Crystal record: ScCrFeCoO6 (R3)

This crystal was modelled from Cr2FeCoO6 (R3; itself made from TiFeO3 by substitution) by replacing 50% of the Cr by Sc in an ordered pattern.

Method
Structure relaxed by PBEsol in our DFT code. Also run on that structure: the hybrid HSE06 (our DFT code) and PBEsol+U (VASP; U = 3 eV on Cr d, U = 4.3 eV on Fe d, U = 4 eV on Co d).

Computing times, on virtual CPUs of a shared Intel Xeon (Granite Rapids) server
Method | k-points | One run
PBEsol (our DFT code) | 6×6×6 | 1.8 min on 2 CPUs
PBEsol+U (VASP) | 6×6×6 | not given
r2SCAN (our DFT code) | 6×6×6 | 90 s on 4 CPUs
HSE06 (our DFT code) | 4×4×4 | 6.3 min on 2 CPUs
One run is the wall time to compute the 10-atom cell from scratch, at fixed geometry with those k-points, plus any analysis of its bands, orbitals and charges, which differs between methods.

The HSE06 k-mesh misses a band edge, which was reached by a step of 0.09 eV along the PBEsol bands. The spins were started parallel, and another order may lie lower.

Structure
data_ScCrFeCoO6
_symmetry_space_group_name_H-M 'R3'
_symmetry_Int_Tables_number 146
_cell_length_a 5.03
_cell_length_b 5.03
_cell_length_c 13.286
_cell_angle_alpha 90
_cell_angle_beta 90
_cell_angle_gamma 120
loop_
_atom_site_label
_atom_site_fract_x
_atom_site_fract_y
_atom_site_fract_z
O1 0.6471 0.021 0.0892
O2 0.3166 0.0362 0.2525
Sc1 0 0 0.6379
Cr1 0 0 0.3497
Fe1 0 0 0.1413
Co1 0 0 0.846

Properties
Property | Method and value
Band gap (eV) | PBEsol gives 0.11, HSE06 gives 3.09
Formation energy (eV/atom) | PBEsol gives −1.914
Spin moment per atom (μB) | PBEsol gives 0.80, HSE06 gives 0.80, PBEsol+U gives 1.20
Volume per atom (Å³) | PBEsol gives 9.70
Bulk modulus (GPa) | PBEsol gives 218

The PBEsol gap is so narrow that the bands may be crossed or inverted.

Stability
At 0 K, PBEsol finds no imaginary vibration at the zone centre. Its PBEsol energy of mixing from Cr2FeCoO6 and Sc2FeCoO6 in the R3 structure is −5 meV/atom.